Monoclinic CuAlTe2 from first principles

The starting structure is a calculated one from the Alexandria database (agm003166736).

How was it computed?
Structure relaxed by r2SCAN+D3(BJ) in our DFT code. Also run on that structure: the hybrid DD-PBE0 (VASP). Relaxed separately: rVV10 (our DFT code) and r2SCAN+D3(BJ)-ATM+SOC (our DFT code).

Computing times, on virtual CPUs of a shared AMD EPYC server
Method | k-points | One run
r2SCAN+D3(BJ) (our DFT code) | 7×7×5 | 40 s on 1 CPU
r2SCAN+D3(BJ) (VASP) | 7×7×5 | not given
rVV10 (our DFT code) | 7×7×5 | 32 s on 1 CPU
MS1 (VASP) | 7×7×5 | not given
r2SCAN+D3(BJ)-ATM+SOC (our DFT code) | 7×7×5 | 79 s on 1 CPU
HSE06+D3 (VASP) | 4×4×3 | not given
DD-PBE0 (VASP) | 4×4×3 | not given
One run is the wall time to compute the 4-atom cell from scratch, at fixed geometry with those k-points, plus any analysis of its bands, orbitals and charges, which differs between methods. One run of DD-PBE0 (VASP) leaves out the run for its permittivity. Semilocal runs correct the energies, forces and stresses of HSE06+D3 (VASP) for a coarse k-mesh, and a single run's time leaves them out.

DD-PBE0 is a dielectric-dependent global hybrid on PBE, whose share of exact exchange is 1/ε∞. By the cell's electronic permittivity in r2SCAN, 1/ε∞ is 13.0%.

What does the calculation predict?
Property | r2SCAN+D3(BJ) | DD-PBE0 | rVV10 | r2SCAN+D3(BJ)-ATM+SOC
Band gap (eV) | 1.09 | 1.52 | 0.49 | 0.99
Formation energy (eV/atom) | −0.332 | n/a | −0.246 | −0.334
Volume per atom (Å³) | 26.17 | n/a | 27.03 | 26.55
Bulk modulus (GPa) | n/a | n/a | 26 | n/a
Harmonic-mean electron mass (m_e) | n/a | n/a | 0.411 | n/a
Harmonic-mean hole mass (m_e) | 0.35 | n/a | 0.30 | 0.37

In r2SCAN+D3(BJ) the gap is nearly direct; the valence edge is mainly Te p and Cu d; the conduction edge is mainly Al s and Te p.

What has been measured?
A sample of this composition has been made, with a cell that fits I-42d (quoted by Xiong et al., 2025).

What is known of its stability?
At 0 K, r2SCAN+D3(BJ) finds no imaginary vibration at the zone centre, though r2SCAN+D3(BJ) in the program VASP finds a vibration that is very soft or unstable. Rev-vdW-DF2+U in the program VASP and the hybrid HSE06+D3 in the program VASP relax the crystal into a higher symmetry, or very nearly so.

Where are the atoms?
The crystal is monoclinic (Pm). Its primitive cell in POSCAR format:
CuAlTe2
1.0
4.0861 0 -0.0214
0 4.0795 0
-0.0601 0 6.2792
Al Cu Te
1 1 2
Direct
0.5466 0.5 0.001
0.0008 0 0.9996
0.517 0 0.2705
0.0462 0.5 0.7313